Relaxed structures: C2H6N10O2

Biaxial strain was applied to C2H6N10O2 in the (001) plane. Positive strain is tensile. The atoms and the rest of the lattice relaxed, so that the only stress is the imposed one.

C2H6N10O2 (P-1), relaxed in r2SCAN+D4 (our DFT code):
{"group": "P-1", "cell": {"a": 4.763, "b": 5.862, "c": 6.742, "alpha": 98.19, "beta": 92.73, "gamma": 109.06}, "sites": [["C", "2i", 0.0802, 0.9187, 0.0139], ["H", "2i", 0.2432, 0.2818, 0.4404], ["H", "2i", 0.383, 0.6946, 0.5724], ["H", "2i", 0.4944, 0.3504, 0.6567], ["N", "2i", 0.1592, 0.7822, 0.8619], ["N", "2i", 0.1856, 0.878, 0.1873], ["N", "2i", 0.3129, 0.6573, 0.9409], ["N", "2i", 0.3263, 0.7189, 0.1362], ["N", "2i", 0.4628, 0.3719, 0.5053], ["O", "2i", 0.1127, 0.7677, 0.6681]]}

C2H6N10O2 (P-1), -2% biaxial strain in the (001) plane, relaxed in HSE06+D3 (VASP):
{"group": "P-1", "cell": {"a": 4.618, "b": 5.903, "c": 6.813, "alpha": 97.92, "beta": 93.21, "gamma": 107.34}, "sites": [["C", "2i", 0.0816, 0.917, 0.0139], ["H", "2i", 0.2311, 0.2944, 0.4384], ["H", "2i", 0.3905, 0.6996, 0.5729], ["H", "2i", 0.4845, 0.3504, 0.6536], ["N", "2i", 0.1644, 0.7813, 0.8655], ["N", "2i", 0.1859, 0.8722, 0.1853], ["N", "2i", 0.319, 0.6545, 0.9445], ["N", "2i", 0.33, 0.7126, 0.1365], ["N", "2i", 0.4563, 0.3744, 0.5046], ["O", "2i", 0.1195, 0.7696, 0.6732]]}

C2H6N10O2 (P-1), -2% biaxial strain in the (001) plane, relaxed in rVV10 (our DFT code):
{"group": "P-1", "cell": {"a": 4.704, "b": 5.745, "c": 6.733, "alpha": 96.38, "beta": 91.59, "gamma": 109.7}, "sites": [["C", "2i", 0.0797, 0.9153, 0.0096], ["H", "2i", 0.2181, 0.2858, 0.4548], ["H", "2i", 0.4103, 0.7179, 0.5576], ["H", "2i", 0.471, 0.358, 0.6707], ["N", "2i", 0.1715, 0.7944, 0.8519], ["N", "2i", 0.1728, 0.8529, 0.1797], ["N", "2i", 0.3207, 0.6952, 0.1216], ["N", "2i", 0.323, 0.6563, 0.9246], ["N", "2i", 0.4452, 0.3691, 0.5155], ["O", "2i", 0.1403, 0.8052, 0.6575]]}

C2H6N10O2 (P-1), -2% biaxial strain in the (001) plane, relaxed in r2SCAN+D3(BJ) (our DFT code):
{"group": "P-1", "cell": {"a": 4.663, "b": 5.732, "c": 6.71, "alpha": 96.7, "beta": 91.8, "gamma": 109.3}, "sites": [["C", "2i", 0.0803, 0.9158, 0.0116], ["H", "2i", 0.2239, 0.2868, 0.4491], ["H", "2i", 0.4027, 0.7115, 0.5642], ["H", "2i", 0.4754, 0.3528, 0.6647], ["N", "2i", 0.1693, 0.7891, 0.8568], ["N", "2i", 0.1779, 0.86, 0.1825], ["N", "2i", 0.3215, 0.6549, 0.9317], ["N", "2i", 0.3241, 0.7013, 0.1272], ["N", "2i", 0.4491, 0.3697, 0.5114], ["O", "2i", 0.1331, 0.7916, 0.664]]}

C2H6N10O2 (P-1), -2% biaxial strain in the (001) plane, relaxed in r2SCAN+D4 (our DFT code):
{"group": "P-1", "cell": {"a": 4.664, "b": 5.745, "c": 6.736, "alpha": 96.88, "beta": 92.1, "gamma": 109.06}, "sites": [["C", "2i", 0.0806, 0.9161, 0.0122], ["H", "2i", 0.2271, 0.2861, 0.4472], ["H", "2i", 0.3986, 0.7087, 0.5661], ["H", "2i", 0.4793, 0.3518, 0.6628], ["N", "2i", 0.1679, 0.7874, 0.8586], ["N", "2i", 0.18, 0.863, 0.1831], ["N", "2i", 0.321, 0.6545, 0.9343], ["N", "2i", 0.3257, 0.7038, 0.129], ["N", "2i", 0.4517, 0.3699, 0.5101], ["O", "2i", 0.1293, 0.787, 0.6662]]}

C2H6N10O2 (P-1), -1% biaxial strain in the (001) plane, relaxed in HSE06+D3 (VASP):
{"group": "P-1", "cell": {"a": 4.665, "b": 5.963, "c": 6.806, "alpha": 98.51, "beta": 93.45, "gamma": 107.33}, "sites": [["C", "2i", 0.0814, 0.9183, 0.0147], ["H", "2i", 0.2376, 0.2932, 0.4359], ["H", "2i", 0.3849, 0.6941, 0.5755], ["H", "2i", 0.4908, 0.35, 0.6512], ["N", "2i", 0.1608, 0.7797, 0.8669], ["N", "2i", 0.1881, 0.8789, 0.1874], ["N", "2i", 0.3154, 0.6565, 0.9474], ["N", "2i", 0.3299, 0.7196, 0.1399], ["N", "2i", 0.4606, 0.3754, 0.5026], ["O", "2i", 0.113, 0.7621, 0.6737]]}

C2H6N10O2 (P-1), -1% biaxial strain in the (001) plane, relaxed in rVV10 (our DFT code):
{"group": "P-1", "cell": {"a": 4.752, "b": 5.804, "c": 6.731, "alpha": 97.14, "beta": 91.98, "gamma": 109.71}, "sites": [["C", "2i", 0.0793, 0.9163, 0.0102], ["H", "2i", 0.2233, 0.2847, 0.4525], ["H", "2i", 0.4058, 0.7131, 0.5606], ["H", "2i", 0.4775, 0.3582, 0.6686], ["N", "2i", 0.1682, 0.7926, 0.8527], ["N", "2i", 0.1742, 0.8587, 0.1813], ["N", "2i", 0.3195, 0.6577, 0.9267], ["N", "2i", 0.3202, 0.7014, 0.1242], ["N", "2i", 0.449, 0.37, 0.5136], ["O", "2i", 0.1346, 0.798, 0.6577]]}

C2H6N10O2 (P-1), -1% biaxial strain in the (001) plane, relaxed in r2SCAN+D3(BJ) (our DFT code):
{"group": "P-1", "cell": {"a": 4.711, "b": 5.79, "c": 6.711, "alpha": 97.43, "beta": 92.13, "gamma": 109.3}, "sites": [["C", "2i", 0.08, 0.917, 0.0122], ["H", "2i", 0.2309, 0.2847, 0.4466], ["H", "2i", 0.3959, 0.7055, 0.5668], ["H", "2i", 0.4829, 0.3532, 0.6625], ["N", "2i", 0.1652, 0.7869, 0.8577], ["N", "2i", 0.1803, 0.8666, 0.184], ["N", "2i", 0.3176, 0.6562, 0.9339], ["N", "2i", 0.3241, 0.708, 0.1297], ["N", "2i", 0.4542, 0.3707, 0.5095], ["O", "2i", 0.1257, 0.7833, 0.6643]]}

C2H6N10O2 (P-1), -1% biaxial strain in the (001) plane, relaxed in r2SCAN+D4 (our DFT code):
{"group": "P-1", "cell": {"a": 4.712, "b": 5.803, "c": 6.735, "alpha": 97.57, "beta": 92.44, "gamma": 109.06}, "sites": [["C", "2i", 0.0804, 0.9173, 0.0128], ["H", "2i", 0.2334, 0.2846, 0.4446], ["H", "2i", 0.3929, 0.703, 0.5688], ["H", "2i", 0.4859, 0.3518, 0.6604], ["N", "2i", 0.1643, 0.7856, 0.8596], ["N", "2i", 0.1819, 0.8692, 0.1848], ["N", "2i", 0.3173, 0.656, 0.9366], ["N", "2i", 0.3253, 0.7102, 0.1318], ["N", "2i", 0.4562, 0.3709, 0.5081], ["O", "2i", 0.1229, 0.7794, 0.6664]]}

C2H6N10O2 (P-1), +1% biaxial strain in the (001) plane, relaxed in HSE06+D3 (VASP):
{"group": "P-1", "cell": {"a": 4.759, "b": 6.084, "c": 6.783, "alpha": 99.25, "beta": 93.73, "gamma": 107.34}, "sites": [["C", "2i", 0.0811, 0.9211, 0.0169], ["H", "2i", 0.2512, 0.2918, 0.4293], ["H", "2i", 0.3736, 0.6818, 0.5817], ["H", "2i", 0.4987, 0.6535, 0.3554], ["N", "2i", 0.154, 0.7767, 0.871], ["N", "2i", 0.1925, 0.8928, 0.1926], ["N", "2i", 0.3088, 0.6613, 0.9557], ["N", "2i", 0.3301, 0.7344, 0.1487], ["N", "2i", 0.4689, 0.3773, 0.4978], ["O", "2i", 0.1001, 0.7469, 0.6761]]}

C2H6N10O2 (P-1), +1% biaxial strain in the (001) plane, relaxed in rVV10 (our DFT code):
{"group": "P-1", "cell": {"a": 4.847, "b": 5.921, "c": 6.724, "alpha": 98.27, "beta": 92.59, "gamma": 109.72}, "sites": [["C", "2i", 0.0787, 0.9187, 0.0119], ["H", "2i", 0.2342, 0.2832, 0.4468], ["H", "2i", 0.3968, 0.7028, 0.5675], ["H", "2i", 0.4891, 0.3561, 0.6632], ["N", "2i", 0.1615, 0.7889, 0.8557], ["N", "2i", 0.1776, 0.8715, 0.1859], ["N", "2i", 0.3126, 0.6611, 0.9332], ["N", "2i", 0.3195, 0.7148, 0.1316], ["N", "2i", 0.4563, 0.3717, 0.5091], ["O", "2i", 0.1229, 0.7828, 0.6589]]}

C2H6N10O2 (P-1), +1% biaxial strain in the (001) plane, relaxed in r2SCAN+D3(BJ) (our DFT code):
{"group": "P-1", "cell": {"a": 4.805, "b": 5.907, "c": 6.713, "alpha": 98.52, "beta": 92.61, "gamma": 109.31}, "sites": [["C", "2i", 0.0796, 0.9196, 0.0142], ["H", "2i", 0.2475, 0.2806, 0.4396], ["H", "2i", 0.3797, 0.6908, 0.5732], ["H", "2i", 0.4973, 0.351, 0.6562], ["N", "2i", 0.1564, 0.7815, 0.8617], ["N", "2i", 0.1861, 0.882, 0.1886], ["N", "2i", 0.3096, 0.6591, 0.9415], ["N", "2i", 0.3251, 0.7235, 0.1378], ["N", "2i", 0.4652, 0.3729, 0.5047], ["O", "2i", 0.1086, 0.7636, 0.6668]]}

C2H6N10O2 (P-1), +1% biaxial strain in the (001) plane, relaxed in r2SCAN+D4 (our DFT code):
{"group": "P-1", "cell": {"a": 4.807, "b": 5.92, "c": 6.738, "alpha": 98.62, "beta": 92.86, "gamma": 109.07}, "sites": [["C", "2i", 0.0799, 0.9201, 0.015], ["H", "2i", 0.2517, 0.28, 0.4367], ["H", "2i", 0.3747, 0.6869, 0.5753], ["H", "2i", 0.4992, 0.6508, 0.3465], ["N", "2i", 0.1549, 0.7796, 0.8639], ["N", "2i", 0.1885, 0.8856, 0.1896], ["N", "2i", 0.3091, 0.6589, 0.9449], ["N", "2i", 0.327, 0.7266, 0.1404], ["N", "2i", 0.4682, 0.3731, 0.503], ["O", "2i", 0.1041, 0.758, 0.6695]]}

C2H6N10O2 (P-1), +2% biaxial strain in the (001) plane, relaxed in HSE06+D3 (VASP):
{"group": "P-1", "cell": {"a": 4.806, "b": 6.144, "c": 6.76, "alpha": 99.42, "beta": 93.73, "gamma": 107.34}, "sites": [["C", "2i", 0.081, 0.9226, 0.0181], ["H", "2i", 0.2581, 0.2917, 0.4258], ["H", "2i", 0.3683, 0.6754, 0.5848], ["H", "2i", 0.4945, 0.6558, 0.3588], ["N", "2i", 0.1507, 0.7754, 0.8733], ["N", "2i", 0.1949, 0.9, 0.1955], ["N", "2i", 0.3056, 0.6639, 0.9604], ["N", "2i", 0.3306, 0.7422, 0.1537], ["N", "2i", 0.4726, 0.3784, 0.4953], ["O", "2i", 0.0936, 0.7396, 0.6775]]}

C2H6N10O2 (P-1), +2% biaxial strain in the (001) plane, relaxed in rVV10 (our DFT code):
{"group": "P-1", "cell": {"a": 4.896, "b": 5.979, "c": 6.727, "alpha": 98.57, "beta": 92.9, "gamma": 109.72}, "sites": [["C", "2i", 0.0785, 0.9201, 0.0135], ["H", "2i", 0.241, 0.2824, 0.4417], ["H", "2i", 0.3907, 0.6956, 0.5729], ["H", "2i", 0.4948, 0.3518, 0.6581], ["N", "2i", 0.1575, 0.7862, 0.8592], ["N", "2i", 0.1807, 0.8799, 0.1893], ["N", "2i", 0.3092, 0.663, 0.9396], ["N", "2i", 0.3205, 0.7235, 0.1379], ["N", "2i", 0.4606, 0.3722, 0.5054], ["O", "2i", 0.115, 0.7726, 0.6616]]}

C2H6N10O2 (P-1), +2% biaxial strain in the (001) plane, relaxed in r2SCAN+D3(BJ) (our DFT code):
{"group": "P-1", "cell": {"a": 4.853, "b": 5.966, "c": 6.711, "alpha": 98.93, "beta": 92.72, "gamma": 109.31}, "sites": [["C", "2i", 0.0794, 0.9211, 0.0155], ["H", "2i", 0.259, 0.2776, 0.4349], ["H", "2i", 0.3684, 0.6809, 0.5765], ["H", "2i", 0.4946, 0.6508, 0.3477], ["N", "2i", 0.1513, 0.7781, 0.8645], ["N", "2i", 0.19, 0.8911, 0.1914], ["N", "2i", 0.3054, 0.6606, 0.9467], ["N", "2i", 0.3264, 0.7324, 0.1429], ["N", "2i", 0.4724, 0.3743, 0.5019], ["O", "2i", 0.0978, 0.7515, 0.6691]]}

C2H6N10O2 (P-1), +2% biaxial strain in the (001) plane, relaxed in r2SCAN+D4 (our DFT code):
{"group": "P-1", "cell": {"a": 4.854, "b": 5.979, "c": 6.727, "alpha": 99.01, "beta": 92.84, "gamma": 109.07}, "sites": [["C", "2i", 0.0797, 0.9215, 0.016], ["H", "2i", 0.2632, 0.2771, 0.4328], ["H", "2i", 0.3637, 0.6774, 0.5776], ["H", "2i", 0.4918, 0.6518, 0.3495], ["N", "2i", 0.1497, 0.7765, 0.8661], ["N", "2i", 0.1923, 0.8942, 0.192], ["N", "2i", 0.3048, 0.6604, 0.9491], ["N", "2i", 0.3282, 0.7351, 0.1446], ["N", "2i", 0.4752, 0.3748, 0.5008], ["O", "2i", 0.0935, 0.7467, 0.671]]}

C2H6N10O2 (P-1), +2% biaxial strain in the (001) plane, other dimensions held, relaxed in HSE06+D3 (VASP):
{"group": "P-1", "cell": {"a": 4.807, "b": 6.144, "c": 6.808, "alpha": 99.13, "beta": 93.72, "gamma": 107.32}, "sites": [["C", "2i", 0.0812, 0.9229, 0.0188], ["H", "2i", 0.2609, 0.2917, 0.423], ["H", "2i", 0.3656, 0.6722, 0.5876], ["H", "2i", 0.4934, 0.6595, 0.3629], ["N", "2i", 0.1503, 0.7743, 0.8768], ["N", "2i", 0.1961, 0.9026, 0.1956], ["N", "2i", 0.3059, 0.6642, 0.965], ["N", "2i", 0.3318, 0.7446, 0.1563], ["N", "2i", 0.4742, 0.3782, 0.4933], ["O", "2i", 0.0917, 0.7355, 0.6824]]}

C2H6N10O2 (P-1), +2% biaxial strain in the (001) plane, other dimensions held, relaxed in rVV10 (our DFT code):
{"group": "P-1", "cell": {"a": 4.896, "b": 5.98, "c": 6.733, "alpha": 97.91, "beta": 92.38, "gamma": 109.71}, "sites": [["C", "2i", 0.0785, 0.9202, 0.014], ["H", "2i", 0.2438, 0.2829, 0.4404], ["H", "2i", 0.3874, 0.6929, 0.5741], ["H", "2i", 0.4932, 0.348, 0.6564], ["N", "2i", 0.1558, 0.7847, 0.8609], ["N", "2i", 0.1826, 0.8819, 0.1895], ["N", "2i", 0.3082, 0.6624, 0.9419], ["N", "2i", 0.3218, 0.725, 0.1393], ["N", "2i", 0.4614, 0.372, 0.5045], ["O", "2i", 0.1118, 0.7692, 0.6638]]}

C2H6N10O2 (P-1), +2% biaxial strain in the (001) plane, other dimensions held, relaxed in r2SCAN+D3(BJ) (our DFT code):
{"group": "P-1", "cell": {"a": 4.853, "b": 5.966, "c": 6.717, "alpha": 98.19, "beta": 92.48, "gamma": 109.3}, "sites": [["C", "2i", 0.0794, 0.9211, 0.0157], ["H", "2i", 0.2601, 0.2789, 0.4339], ["H", "2i", 0.3676, 0.6791, 0.578], ["H", "2i", 0.4956, 0.6544, 0.3493], ["N", "2i", 0.1505, 0.7779, 0.866], ["N", "2i", 0.191, 0.8914, 0.1913], ["N", "2i", 0.3051, 0.6607, 0.9489], ["N", "2i", 0.3272, 0.7329, 0.1439], ["N", "2i", 0.4725, 0.374, 0.501], ["O", "2i", 0.0966, 0.751, 0.6712]]}

C2H6N10O2 (P-1), +2% biaxial strain in the (001) plane, other dimensions held, relaxed in r2SCAN+D4 (our DFT code):
{"group": "P-1", "cell": {"a": 4.855, "b": 5.979, "c": 6.736, "alpha": 98.29, "beta": 92.68, "gamma": 109.06}, "sites": [["C", "2i", 0.0798, 0.9215, 0.0162], ["H", "2i", 0.264, 0.2785, 0.4319], ["H", "2i", 0.3634, 0.6758, 0.5792], ["H", "2i", 0.4924, 0.6552, 0.3512], ["N", "2i", 0.1492, 0.7765, 0.8677], ["N", "2i", 0.1931, 0.8943, 0.1918], ["N", "2i", 0.3046, 0.6605, 0.9513], ["N", "2i", 0.3288, 0.7353, 0.1456], ["N", "2i", 0.4752, 0.3746, 0.4998], ["O", "2i", 0.0928, 0.7466, 0.6733]]}
